Relaxed structures: VSi2

A uniaxial stress strained VSi2 along [11-20]. Positive strain is tensile. The atoms and the rest of the lattice relaxed, so that the only stress is the imposed one.

VSi2 (P6222), relaxed in OFR2 (VASP):
{"group": "P6_222", "cell": {"a": 4.528, "c": 6.318}, "sites": [["Si", "6i", 0.1627, 0.3255, 0], ["V", "3c", 0, 0.5, "2/3"]]}

VSi2 (P6222), -2.4% uniaxial strain along [11-20], relaxed in r2SCAN (our DFT code):
{"group": "C222", "cell": {"a": 4.423, "b": 7.875, "c": 6.343}, "sites": [["Si", "4h", 0, 0.162, 0.5], ["Si", "8l", 0.2448, 0.0818, 0.166], ["V", "2c", 0, 0.5, 0.5], ["V", "4k", 0.25, 0.25, 0.8338]]}

VSi2 (P6222), -2.4% uniaxial strain along [11-20], relaxed in PBEsol (our DFT code):
{"group": "C222", "cell": {"a": 4.416, "b": 7.864, "c": 6.339}, "sites": [["Si", "4h", 0, 0.1625, 0.5], ["Si", "8l", 0.2455, 0.0821, 0.1661], ["V", "2c", 0, 0.5, 0.5], ["V", "4k", 0.25, 0.25, 0.8339]]}

VSi2 (P6222), -2.4% uniaxial strain along [11-20], relaxed in LDA (GPAW):
{"group": "C222", "cell": {"a": 4.394, "b": 7.827, "c": 6.305}, "sites": [["Si", "4h", 0, 0.1626, 0.5], ["Si", "8l", 0.2456, 0.0822, 0.1661], ["V", "2c", 0, 0.5, 0.5], ["V", "4k", 0.25, 0.25, 0.8339]]}

VSi2 (P6222), -2.4% uniaxial strain along [11-20], relaxed in OFR2 (VASP):
{"group": "C222", "cell": {"a": 4.419, "b": 7.869, "c": 6.34}, "sites": [["Si", "4h", 0, 0.1621, 0.5], ["Si", "8l", 0.245, 0.0819, 0.166], ["V", "2c", 0, 0.5, 0.5], ["V", "4k", 0.25, 0.25, 0.8338]]}

VSi2 (P6222), -1.2% uniaxial strain along [11-20], relaxed in r2SCAN (our DFT code):
{"group": "C222", "cell": {"a": 4.478, "b": 7.861, "c": 6.332}, "sites": [["Si", "4h", 0, 0.1623, 0.5], ["Si", "8l", 0.2443, 0.0815, 0.1664], ["V", "2c", 0, 0.5, 0.5], ["V", "4k", 0.25, 0.25, 0.8336]]}

VSi2 (P6222), -1.2% uniaxial strain along [11-20], relaxed in PBEsol (our DFT code):
{"group": "C222", "cell": {"a": 4.47, "b": 7.849, "c": 6.328}, "sites": [["Si", "4h", 0, 0.1628, 0.5], ["Si", "8l", 0.2451, 0.0818, 0.1664], ["V", "2c", 0, 0.5, 0.5], ["V", "4k", 0.25, 0.25, 0.8336]]}

VSi2 (P6222), -1.2% uniaxial strain along [11-20], relaxed in LDA (GPAW):
{"group": "C222", "cell": {"a": 4.448, "b": 7.812, "c": 6.293}, "sites": [["Si", "4h", 0, 0.1629, 0.5], ["Si", "8l", 0.2453, 0.0819, 0.1664], ["V", "2c", 0, 0.5, 0.5], ["V", "4k", 0.25, 0.25, 0.8336]]}

VSi2 (P6222), -1.2% uniaxial strain along [11-20], relaxed in OFR2 (VASP):
{"group": "C222", "cell": {"a": 4.473, "b": 7.855, "c": 6.329}, "sites": [["Si", "4h", 0, 0.1624, 0.5], ["Si", "8l", 0.2446, 0.0816, 0.1664], ["V", "2c", 0, 0.5, 0.5], ["V", "4k", 0.25, 0.25, 0.8336]]}

VSi2 (P6222), +1.2% uniaxial strain along [11-20], relaxed in r2SCAN (our DFT code):
{"group": "C222", "cell": {"a": 4.586, "b": 7.839, "c": 6.311}, "sites": [["Si", "4h", 0, 0.1629, 0.5], ["Si", "8l", 0.2433, 0.081, 0.1669], ["V", "2c", 0, 0.5, 0.5], ["V", "4k", 0.25, 0.25, 0.833]]}

VSi2 (P6222), +1.2% uniaxial strain along [11-20], relaxed in PBEsol (our DFT code):
{"group": "C222", "cell": {"a": 4.578, "b": 7.825, "c": 6.306}, "sites": [["Si", "4h", 0, 0.1636, 0.5], ["Si", "8l", 0.2443, 0.0813, 0.1669], ["V", "2c", 0, 0.5, 0.5], ["V", "4k", 0.25, 0.25, 0.833]]}

VSi2 (P6222), +1.2% uniaxial strain along [11-20], relaxed in LDA (GPAW):
{"group": "C222", "cell": {"a": 4.556, "b": 7.786, "c": 6.271}, "sites": [["Si", "4h", 0, 0.1637, 0.5], ["Si", "8l", 0.2446, 0.0814, 0.167], ["V", "2c", 0, 0.5, 0.5], ["V", "4k", 0.25, 0.25, 0.833]]}

VSi2 (P6222), +1.2% uniaxial strain along [11-20], relaxed in OFR2 (VASP):
{"group": "C222", "cell": {"a": 4.582, "b": 7.831, "c": 6.308}, "sites": [["Si", "4h", 0, 0.1631, 0.5], ["Si", "8l", 0.2436, 0.0811, 0.167], ["V", "2c", 0, 0.5, 0.5], ["V", "4k", 0.25, 0.25, 0.833]]}

VSi2 (P6222), +2.4% uniaxial strain along [11-20], relaxed in r2SCAN (our DFT code):
{"group": "C222", "cell": {"a": 4.641, "b": 7.83, "c": 6.301}, "sites": [["Si", "4h", 0, 0.1633, 0.5], ["Si", "8l", 0.2428, 0.0808, 0.1672], ["V", "2c", 0, 0.5, 0.5], ["V", "4k", 0.25, 0.25, 0.8327]]}

VSi2 (P6222), +2.4% uniaxial strain along [11-20], relaxed in PBEsol (our DFT code):
{"group": "C222", "cell": {"a": 4.633, "b": 7.815, "c": 6.296}, "sites": [["Si", "4h", 0, 0.164, 0.5], ["Si", "8l", 0.2439, 0.0811, 0.1672], ["V", "2c", 0, 0.5, 0.5], ["V", "4k", 0.25, 0.25, 0.8327]]}

VSi2 (P6222), +2.4% uniaxial strain along [11-20], relaxed in LDA (GPAW):
{"group": "C222", "cell": {"a": 4.61, "b": 7.776, "c": 6.261}, "sites": [["Si", "4h", 0, 0.1642, 0.5], ["Si", "8l", 0.2441, 0.0812, 0.1672], ["V", "2c", 0, 0.5, 0.5], ["V", "4k", 0.25, 0.25, 0.8327]]}

VSi2 (P6222), +2.4% uniaxial strain along [11-20], relaxed in OFR2 (VASP):
{"group": "C222", "cell": {"a": 4.636, "b": 7.822, "c": 6.297}, "sites": [["Si", "4h", 0, 0.1635, 0.5], ["Si", "8l", 0.2432, 0.0809, 0.1672], ["V", "2c", 0, 0.5, 0.5], ["V", "4k", 0.25, 0.25, 0.8327]]}

VSi2 (P6222), +2.4% uniaxial strain along [11-20], relaxed in HSE06 (our DFT code):
{"group": "C222", "cell": {"a": 4.63, "b": 7.808, "c": 6.27}, "sites": [["Si", "4h", 0, 0.1637, 0.5], ["Si", "8l", 0.243, 0.0807, 0.1671], ["V", "2c", 0, 0.5, 0.5], ["V", "4k", 0.25, 0.25, 0.8329]]}

VSi2 (P6222), +2.4% uniaxial strain along [11-20], other dimensions held, relaxed in r2SCAN (our DFT code):
{"group": "C222", "cell": {"a": 4.641, "b": 7.85, "c": 6.321}, "sites": [["Si", "4h", 0, 0.1632, 0.5], ["Si", "8l", 0.2428, 0.0808, 0.1671], ["V", "2c", 0, 0.5, 0.5], ["V", "4k", 0.25, 0.25, 0.8328]]}

VSi2 (P6222), +2.4% uniaxial strain along [11-20], other dimensions held, relaxed in PBEsol (our DFT code):
{"group": "C222", "cell": {"a": 4.633, "b": 7.836, "c": 6.317}, "sites": [["Si", "4h", 0, 0.1639, 0.5], ["Si", "8l", 0.2439, 0.0811, 0.1672], ["V", "2c", 0, 0.5, 0.5], ["V", "4k", 0.25, 0.25, 0.8328]]}

VSi2 (P6222), +2.4% uniaxial strain along [11-20], other dimensions held, relaxed in LDA (GPAW):
{"group": "C222", "cell": {"a": 4.61, "b": 7.798, "c": 6.282}, "sites": [["Si", "4h", 0, 0.1641, 0.5], ["Si", "8l", 0.2442, 0.0812, 0.1672], ["V", "2c", 0, 0.5, 0.5], ["V", "4k", 0.25, 0.25, 0.8327]]}

VSi2 (P6222), +2.4% uniaxial strain along [11-20], other dimensions held, relaxed in OFR2 (VASP):
{"group": "C222", "cell": {"a": 4.636, "b": 7.842, "c": 6.318}, "sites": [["Si", "4h", 0, 0.1634, 0.5], ["Si", "8l", 0.2432, 0.0809, 0.1672], ["V", "2c", 0, 0.5, 0.5], ["V", "4k", 0.25, 0.25, 0.8328]]}
